Relaxed structures: V3Cu

In V3Cu, every V atom was replaced by Cr, Nb or Hf. Each began in the structure of V3Cu, and the atoms and the lattice relaxed within its symmetry.

V3Cu (Cmmm), relaxed in PBEsol (our DFT code):
{"group": "Cmmm", "cell": {"a": 3.058, "b": 3.886, "c": 8.419}, "sites": [["Cu", "2d", 0, 0, 0.5], ["V", "2a", 0, 0, 0], ["V", "4l", 0, 0.5, 0.2514]]}

V3Cu (Cmmm), relaxed in AM05 (VASP):
{"group": "Cmmm", "cell": {"a": 3.053, "b": 3.893, "c": 8.426}, "sites": [["Cu", "2d", 0, 0, 0.5], ["V", "2a", 0, 0, 0], ["V", "4l", 0, 0.5, 0.251]]}

V3Cu (Cmmm), relaxed in MS-B86bl (VASP):
{"group": "Cmmm", "cell": {"a": 3.108, "b": 3.917, "c": 8.454}, "sites": [["Cu", "2d", 0, 0, 0.5], ["V", "2a", 0, 0, 0], ["V", "4l", 0, 0.5, 0.2527]]}

V3Cu (Cmmm), relaxed in r2SCAN+rVV10 (our DFT code):
{"group": "Cmmm", "cell": {"a": 3.085, "b": 3.879, "c": 8.458}, "sites": [["Cu", "2d", 0, 0, 0.5], ["V", "2a", 0, 0, 0], ["V", "4l", 0, 0.5, 0.2522]]}

V3Cu (Cmmm), relaxed in HSE06 (our DFT code):
{"group": "Cmmm", "cell": {"a": 3.034, "b": 3.879, "c": 8.663}, "sites": [["Cu", "2d", 0, 0, 0.5], ["V", "2a", 0, 0, 0], ["V", "4l", 0, 0.5, 0.2479]]}

Cr3Cu (Cmmm), relaxed in PBEsol (our DFT code):
{"group": "Cmmm", "cell": {"a": 2.853, "b": 3.875, "c": 8.126}, "sites": [["Cr", "2a", 0, 0, 0], ["Cr", "4l", 0, 0.5, 0.244], ["Cu", "2d", 0, 0, 0.5]]}

Cr3Cu (Cmmm), relaxed in AM05 (VASP):
{"group": "Cmmm", "cell": {"a": 2.839, "b": 3.858, "c": 8.118}, "sites": [["Cr", "2a", 0, 0, 0], ["Cr", "4l", 0, 0.5, 0.2433], ["Cu", "2d", 0, 0, 0.5]]}

Cr3Cu (Cmmm), relaxed in r2SCAN+rVV10 (our DFT code):
{"group": "Cmmm", "cell": {"a": 2.86, "b": 3.885, "c": 8.13}, "sites": [["Cr", "2a", 0, 0, 0], ["Cr", "4l", 0, 0.5, 0.2448], ["Cu", "2d", 0, 0, 0.5]]}

Nb3Cu (Cmmm), relaxed in PBEsol (our DFT code):
{"group": "Cmmm", "cell": {"a": 3.39, "b": 4.236, "c": 8.947}, "sites": [["Cu", "2d", 0, 0, 0.5], ["Nb", "2a", 0, 0, 0], ["Nb", "4l", 0, 0.5, 0.2681]]}

Nb3Cu (Cmmm), relaxed in AM05 (VASP):
{"group": "Cmmm", "cell": {"a": 3.413, "b": 4.266, "c": 8.918}, "sites": [["Cu", "2d", 0, 0, 0.5], ["Nb", "2a", 0, 0, 0], ["Nb", "4l", 0, 0.5, 0.2675]]}

Nb3Cu (Cmmm), relaxed in r2SCAN+rVV10 (our DFT code):
{"group": "Cmmm", "cell": {"a": 3.445, "b": 4.247, "c": 8.928}, "sites": [["Cu", "2d", 0, 0, 0.5], ["Nb", "2a", 0, 0, 0], ["Nb", "4l", 0, 0.5, 0.2692]]}

Hf3Cu (P4/mmm), relaxed in PBEsol (our DFT code):
{"group": "P4/mmm", "cell": {"a": 3.117, "c": 7.764}, "sites": [["Cu", "1b", 0, 0, 0.5], ["Hf", "1a", 0, 0, 0], ["Hf", "2h", 0.5, 0.5, 0.2778]]}

Hf3Cu (P4/mmm), relaxed in AM05 (VASP):
{"group": "P4/mmm", "cell": {"a": 3.113, "c": 7.757}, "sites": [["Cu", "1b", 0, 0, 0.5], ["Hf", "1a", 0, 0, 0], ["Hf", "2h", 0.5, 0.5, 0.2776]]}

Hf3Cu (P4/mmm), relaxed in MS-B86bl (VASP):
{"group": "P4/mmm", "cell": {"a": 3.134, "c": 7.806}, "sites": [["Cu", "1b", 0, 0, 0.5], ["Hf", "1a", 0, 0, 0], ["Hf", "2h", 0.5, 0.5, 0.2779]]}

Hf3Cu (P4/mmm), relaxed in r2SCAN+rVV10 (our DFT code):
{"group": "P4/mmm", "cell": {"a": 3.137, "c": 7.808}, "sites": [["Cu", "1b", 0, 0, 0.5], ["Hf", "1a", 0, 0, 0], ["Hf", "2h", 0.5, 0.5, 0.2792]]}

Hf3Cu (P4/mmm), relaxed in HSE06 (our DFT code):
{"group": "P4/mmm", "cell": {"a": 3.165, "c": 7.951}, "sites": [["Cu", "1b", 0, 0, 0.5], ["Hf", "1a", 0, 0, 0], ["Hf", "2h", 0.5, 0.5, 0.2775]]}

Nb3Cu (Cmmm), held on the lattice of V3Cu, relaxed in r2SCAN (our DFT code):
{"group": "Cmmm", "cell": {"a": 3.091, "b": 3.892, "c": 8.486}, "sites": [["Cu", "2d", 0, 0, 0.5], ["Nb", "2a", 0, 0, 0], ["Nb", "4l", 0, 0.5, 0.2689]]}

Nb3Cu (Cmmm), held on the lattice of V3Cu, relaxed in PBEsol (our DFT code):
{"group": "Cmmm", "cell": {"a": 3.058, "b": 3.886, "c": 8.419}, "sites": [["Cu", "2d", 0, 0, 0.5], ["Nb", "2a", 0, 0, 0], ["Nb", "4l", 0, 0.5, 0.268]]}

Nb3Cu (Cmmm), held on the lattice of V3Cu, relaxed in AM05 (VASP):
{"group": "Cmmm", "cell": {"a": 3.053, "b": 3.892, "c": 8.427}, "sites": [["Cu", "2d", 0, 0, 0.5], ["Nb", "2a", 0, 0, 0], ["Nb", "4l", 0, 0.5, 0.2685]]}

Nb3Cu (Cmmm), held on the lattice of V3Cu, relaxed in r2SCAN+rVV10 (our DFT code):
{"group": "Cmmm", "cell": {"a": 3.085, "b": 3.879, "c": 8.458}, "sites": [["Cu", "2d", 0, 0, 0.5], ["Nb", "2a", 0, 0, 0], ["Nb", "4l", 0, 0.5, 0.269]]}
